Relaxed structures: HfTa2VO8

Hydrostatic pressure was applied to HfTa2VO8. The atoms and the lattice relaxed at each pressure.

HfTa2VO8 (C222), at 3 GPa, spin-polarized, relaxed in r2SCAN (VASP):
{"group": "C222", "cell": {"a": 5.578, "b": 9.882, "c": 5.583}, "sites": [["Hf", "2c", 0, 0.5, 0.5], ["O", "4g", 0, 0.22, 0], ["O", "4h", 0, 0.2832, 0.5], ["O", "8l", 0.2482, 0.4502, 0.2524], ["Ta", "4k", 0.25, 0.25, 0.2421], ["V", "2a", 0, 0, 0]]}

HfTa2VO8 (C222), at 3 GPa, spin-polarized, relaxed in PBEsol (VASP):
{"group": "C222", "cell": {"a": 5.573, "b": 9.71, "c": 5.578}, "sites": [["Hf", "2c", 0, 0.5, 0.5], ["O", "4g", 0, 0.2174, 0], ["O", "4h", 0, 0.2823, 0.5], ["O", "8l", 0.2498, 0.0456, 0.2493], ["Ta", "4k", 0.25, 0.25, 0.2421], ["V", "2a", 0, 0, 0]]}

HfTa2VO8 (C222), at 6 GPa, spin-polarized, relaxed in r2SCAN (VASP):
{"group": "C222", "cell": {"a": 5.567, "b": 9.743, "c": 5.573}, "sites": [["Hf", "2c", 0, 0.5, 0.5], ["O", "4g", 0, 0.2213, 0], ["O", "4h", 0, 0.2818, 0.5], ["O", "8l", 0.2489, 0.4526, 0.2517], ["Ta", "4k", 0.25, 0.25, 0.2417], ["V", "2a", 0, 0, 0]]}

HfTa2VO8 (C222), at 6 GPa, spin-polarized, relaxed in PBEsol (VASP):
{"group": "C222", "cell": {"a": 5.57, "b": 9.514, "c": 5.577}, "sites": [["Hf", "2c", 0, 0.5, 0.5], ["O", "4g", 0, 0.2203, 0], ["O", "4h", 0, 0.2796, 0.5], ["O", "8l", 0.2491, 0.0416, 0.249], ["Ta", "4k", 0.25, 0.25, 0.2413], ["V", "2a", 0, 0, 0]]}

HfTa2VO8 (C222), at 9 GPa, spin-polarized, relaxed in r2SCAN (VASP):
{"group": "C222", "cell": {"a": 5.561, "b": 9.589, "c": 5.567}, "sites": [["Hf", "2c", 0, 0.5, 0.5], ["O", "4g", 0, 0.223, 0], ["O", "4h", 0, 0.2799, 0.5], ["O", "8l", 0.2495, 0.4555, 0.2513], ["Ta", "4k", 0.25, 0.25, 0.2412], ["V", "2a", 0, 0, 0]]}

HfTa2VO8 (C222), at 9 GPa, spin-polarized, relaxed in PBEsol (VASP):
{"group": "C222", "cell": {"a": 5.577, "b": 9.238, "c": 5.585}, "sites": [["Hf", "2c", 0, 0.5, 0.5], ["O", "4g", 0, 0.2257, 0], ["O", "4h", 0, 0.275, 0.5], ["O", "8l", 0.2482, 0.0353, 0.2487], ["Ta", "4k", 0.25, 0.25, 0.2399], ["V", "2a", 0, 0, 0]]}

HfTa2VO8 (C222), at 12 GPa, spin-polarized, relaxed in r2SCAN (VASP):
{"group": "C222", "cell": {"a": 5.558, "b": 9.42, "c": 5.564}, "sites": [["Hf", "2c", 0, 0.5, 0.5], ["O", "4g", 0, 0.2252, 0], ["O", "4h", 0, 0.2776, 0.5], ["O", "8l", 0.25, 0.0411, 0.2508], ["Ta", "4k", 0.25, 0.25, 0.2406], ["V", "2a", 0, 0, 0]]}

HfTa2VO8 (C222), at 12 GPa, spin-polarized, relaxed in PBEsol (VASP):
{"group": "C222", "cell": {"a": 5.574, "b": 9.012, "c": 5.584}, "sites": [["Hf", "2c", 0, 0.5, 0.5], ["O", "4g", 0, 0.2298, 0], ["O", "4h", 0, 0.2707, 0.5], ["O", "8l", 0.2475, 0.0297, 0.2479], ["Ta", "4k", 0.25, 0.25, 0.2392], ["V", "2a", 0, 0, 0]]}
